Relaxed structures: VO2

Films of VO2 with (100) faces were cut to different thicknesses. Each has the bulk's composition, and bare surfaces. The in-plane lattice was held at the bulk's, and all atoms relaxed.

The (100) surface of VO2 (C2/m), 5.7 Å film, spin-polarized, relaxed in PBE:
12
Lattice="3.7137 0 0 0 6.4324 0 0 0 17.3864" pbc="T T F"
O 1.857 2.527 6.686
O 1.857 5.743 6.686
V 1.857 0.81 7.522
V 1.857 4.026 7.522
O 0 1.036 8.014
O 0 4.252 8.014
O 1.857 0.432 9.372
O 1.857 3.648 9.372
V 0 0.658 9.865
V 0 3.874 9.865
O 0 2.157 10.701
O 0 5.373 10.701

The (100) surface of VO2 (C2/m), 11.5 Å film, spin-polarized, relaxed in PBE:
24
Lattice="3.7137 0 0 0 6.4324 0 0 0 23.1229" pbc="T T F"
O 1.857 2.193 6.615
V 1.857 4.016 7.138
O 0 4.061 7.202
O 1.857 5.992 7.261
V 1.857 1.075 7.939
O 0 1.396 8.457
O 1.857 3.439 8.936
V 0 3.554 9.395
O 1.857 0.699 9.914
O 0 5.167 9.993
V 0 0.509 10.35
O 0 2.543 10.918
O 0 0.393 12.205
V 0 2.427 12.773
O 0 4.201 13.129
O 1.857 2.237 13.208
V 0 5.814 13.728
O 1.857 5.929 14.187
O 0 1.539 14.666
V 1.857 1.861 15.183
O 1.857 3.376 15.862
O 0 5.307 15.921
V 1.857 5.352 15.985
O 1.857 0.742 16.508

The (100) surface of VO2 (C2/m), 17.2 Å film, spin-polarized, relaxed in PBE:
36
Lattice="3.7137 0 0 0 6.4324 0 0 0 28.8594" pbc="T T F"
O 1.857 2.184 6.611
V 1.857 4.016 7.118
O 0 4.06 7.172
O 1.857 5.99 7.272
V 1.857 1.076 7.944
O 0 1.397 8.46
O 1.857 3.446 8.916
V 0 3.563 9.371
O 1.857 0.697 9.929
O 0 5.17 9.992
V 0 0.505 10.362
O 0 2.555 10.895
O 0 0.422 12.211
V 0 2.417 12.73
O 1.857 2.296 13.143
O 0 4.247 13.13
V 0 5.805 13.783
O 1.857 6.072 14.222
O 0 1.548 14.637
V 1.857 1.815 15.076
O 1.857 3.373 15.729
O 0 5.323 15.717
V 1.857 5.203 16.129
O 1.857 0.765 16.648
O 1.857 5.064 17.965
V 1.857 0.682 18.498
O 0 0.49 18.93
O 1.857 2.45 18.868
V 1.857 4.057 19.488
O 0 4.174 19.943
O 1.857 6.223 20.399
V 0 0.111 20.916
O 0 1.63 21.587
V 0 3.603 21.742
O 1.857 3.559 21.687
O 0 5.435 22.248
